Relaxed structures: CsLiSO4

In CsLiSO4, every Cs atom was replaced by K or Rb. Each began in the structure of CsLiSO4, and the atoms and the lattice relaxed within its symmetry.

CsLiSO4 (F-43m), relaxed in PBEsol (Quantum ESPRESSO):
{"group": "F-43m", "cell": {"a": 7.797}, "sites": [["Cs", "4a", 0, 0, 0], ["Li", "4c", 0.25, 0.25, 0.25], ["O", "16e", 0.11, 0.11, 0.39], ["S", "4b", 0, 0, 0.5]]}

CsLiSO4 (F-43m), relaxed in vdW-DF2 (VASP):
{"group": "F-43m", "cell": {"a": 7.91}, "sites": [["Cs", "4a", 0, 0, 0], ["Li", "4c", 0.25, 0.25, 0.25], ["O", "16e", 0.1095, 0.1095, 0.3905], ["S", "4b", 0, 0, 0.5]]}

KLiSO4 (F-43m), unstable to distortion according to a learned potential, relaxed in vdW-DF2 (VASP):
{"group": "F-43m", "cell": {"a": 7.726}, "sites": [["K", "4a", 0, 0, 0], ["Li", "4c", 0.25, 0.25, 0.25], ["O", "16e", 0.1117, 0.1117, 0.3883], ["S", "4b", 0, 0, 0.5]]}

RbLiSO4 (F-43m), relaxed in PBEsol (Quantum ESPRESSO):
{"group": "F-43m", "cell": {"a": 7.714}, "sites": [["Li", "4c", 0.25, 0.25, 0.25], ["O", "16e", 0.111, 0.111, 0.389], ["Rb", "4a", 0, 0, 0], ["S", "4b", 0, 0, 0.5]]}

RbLiSO4 (F-43m), relaxed in vdW-DF2 (VASP):
{"group": "F-43m", "cell": {"a": 7.786}, "sites": [["Li", "4c", 0.25, 0.25, 0.25], ["O", "16e", 0.111, 0.111, 0.389], ["Rb", "4a", 0, 0, 0], ["S", "4b", 0, 0, 0.5]]}

RbLiSO4 (F-43m), held on the lattice of CsLiSO4, relaxed in PBEsol (Quantum ESPRESSO):
{"group": "F-43m", "cell": {"a": 7.797}, "sites": [["Li", "4c", 0.25, 0.25, 0.25], ["O", "16e", 0.1101, 0.1101, 0.3899], ["Rb", "4a", 0, 0, 0], ["S", "4b", 0, 0, 0.5]]}

RbLiSO4 (F-43m), held on the lattice of CsLiSO4, relaxed in vdW-DF2 (VASP):
{"group": "F-43m", "cell": {"a": 7.91}, "sites": [["Li", "4c", 0.25, 0.25, 0.25], ["O", "16e", 0.1097, 0.1097, 0.3903], ["Rb", "4a", 0, 0, 0], ["S", "4b", 0, 0, 0.5]]}
